Relaxed structures: Na2PbGeS4

In Na2PbGeS4, every Na atom was replaced by Li or Ag. Each began in the structure of Na2PbGeS4, and the atoms and the lattice relaxed within its symmetry.

Na2PbGeS4 (C2/m), unstable to distortion according to a learned potential, relaxed in PBEsol (SIESTA):
{"group": "C2/m", "cell": {"a": 13.516, "b": 3.794, "c": 6.866, "beta": 101.43}, "sites": [["Ge", "2a", 0, 0, 0], ["Na", "4i", 0.2417, 0, 0.7469], ["Pb", "2d", 0, 0.5, 0.5], ["S", "4i", 0.1084, 0.5, 0.9034], ["S", "4i", 0.1181, 0, 0.3287]]}

Li2PbGeS4 (C2/m), unstable to distortion according to a learned potential, relaxed in PBE (VASP):
{"group": "C2/m", "cell": {"a": 12.524, "b": 3.701, "c": 7.254, "beta": 96.45}, "sites": [["Ge", "2a", 0, 0, 0], ["Li", "4i", 0.2293, 0.5, 0.1771], ["Pb", "2d", 0, 0.5, 0.5], ["S", "4i", 0.114, 0.5, 0.8801], ["S", "4i", 0.119, 0, 0.2793]]}

Li2PbGeS4 (C2/m), unstable to distortion according to a learned potential, relaxed in PBEsol (SIESTA):
{"group": "C2/m", "cell": {"a": 12.306, "b": 3.708, "c": 6.786, "beta": 101.82}, "sites": [["Ge", "2a", 0, 0, 0], ["Li", "4i", 0.2484, 0.5, 0.2431], ["Pb", "2d", 0, 0.5, 0.5], ["S", "4i", 0.1216, 0.5, 0.9037], ["S", "4i", 0.1335, 0, 0.3315]]}

Ag2PbGeS4 (C2/m), unstable to distortion according to a learned potential, relaxed in PBEsol (SIESTA):
{"group": "C2/m", "cell": {"a": 12.461, "b": 3.815, "c": 6.701, "beta": 100.68}, "sites": [["Ag", "4i", 0.2423, 0, 0.75], ["Ge", "2a", 0, 0, 0], ["Pb", "2d", 0, 0.5, 0.5], ["S", "4i", 0.1243, 0.5, 0.8946], ["S", "4i", 0.134, 0, 0.3559]]}

Ag2PbGeS4 (C2/m), held on the lattice of Na2PbGeS4, relaxed in PBE (VASP):
{"group": "C2/m", "cell": {"a": 13.524, "b": 3.83, "c": 7.067, "beta": 101.34}, "sites": [["Ag", "4i", 0.247, 0.5, 0.2393], ["Ge", "2a", 0, 0, 0], ["Pb", "2d", 0, 0.5, 0.5], ["S", "4i", 0.1171, 0.5, 0.8936], ["S", "4i", 0.1268, 0, 0.3463]]}

Ag2PbGeS4 (C2/m), held on the lattice of Na2PbGeS4, relaxed in PBEsol (SIESTA):
{"group": "C2/m", "cell": {"a": 13.525, "b": 3.794, "c": 6.856, "beta": 101.37}, "sites": [["Ag", "4i", 0.2467, 0, 0.7521], ["Ge", "2a", 0, 0, 0], ["Pb", "2d", 0, 0.5, 0.5], ["S", "4i", 0.1206, 0.5, 0.8953], ["S", "4i", 0.1305, 0, 0.3584]]}
